Crystal record: Zr8CN7 (C2/m)

The starting structure is that of ZrN (Fm-3m), with 1/8 of the N replaced by C in one ordered arrangement.

Method
The geometry is from PBE (420 eV cutoff) under symmetry constraints. Values from the machine-learned potential PET-MAD-S 1.6 follow a separate relaxation.

Computing times, on virtual CPUs of a shared Intel Xeon (Granite Rapids) server
Method | k-points | One run
PBE | 11×6×3 | 4.5 min on 1 CPU
r2SCAN | 11×6×3 | 3 min on 2 CPUs
PET-MAD-S 1.6 | n/a | under 1 s on 1 CPU
One run is the wall time to compute the 16-atom cell from scratch, at fixed geometry with those k-points, plus any analysis of its bands, orbitals and charges, which differs between methods.

The density of states is a broadened average over interpolated bands, and can be 20% or more from the value at the Fermi level itself. The formation energy's elemental references include diamond-cubic C. The k-mesh alone can make changes of about 3% in the density of states, so its trend here is hardly resolved.

Structure
Monoclinic, C2/m (No. 12), with a = 21.358 Å, b = 3.261 Å, c = 5.648 Å, β = 95.0°
C 2d (0, 1/2, 1/2)
N 2a (0, 0, 0), 4i (0.3736, 0, 0.123), 4i (0.7501, 0, 0.250), 4i (0.1256, 0, 0.374)
Zr 4i (0.0622, 0, 0.686), 4i (0.3120, 0, 0.438), 4i (0.5622, 0, 0.189), 4i (0.1883, 0, 0.063)

Properties
Property | PBE | PET-MAD-S 1.6
Formation energy (eV/atom) | −1.648 | −1.886
Volume per atom (Å³) | 12.25 | 12.28
Bulk modulus (GPa) | 246 | 212
Density of states within 0.4 eV of E_F (states/eV per atom) | 0.31 | n/a
Shear modulus (GPa) | 154 | 140
Highest phonon at Γ (cm⁻¹) | 583 | 567

It has no band gap in PBE, and the states at the Fermi level are mainly Zr d.

Stability
At 0 K, PBE finds no imaginary vibration at the zone centre.